Relaxed structures: C

Biaxial strain was applied to pure C in the (001) plane. Positive strain is tensile. The atoms and the rest of the lattice relaxed, so that the only stress is the imposed one.

C (Fd-3m), +0.5% biaxial strain in the (001) plane, relaxed in PBE (VASP):
{"group": "I4_1/amd", "origin": 2, "cell": {"a": 2.539, "c": 3.569}, "sites": [["C", "4b", 0, 0.25, 0.375]]}

C (Fd-3m), +1% biaxial strain in the (001) plane, relaxed in PBE (VASP):
{"group": "I4_1/amd", "origin": 2, "cell": {"a": 2.552, "c": 3.565}, "sites": [["C", "4b", 0, 0.25, 0.375]]}

C (Fd-3m), +1% biaxial strain in the (001) plane, other dimensions held, relaxed in PBE (VASP):
{"group": "I4_1/amd", "origin": 2, "cell": {"a": 2.552, "c": 3.573}, "sites": [["C", "4b", 0, 0.25, 0.375]]}
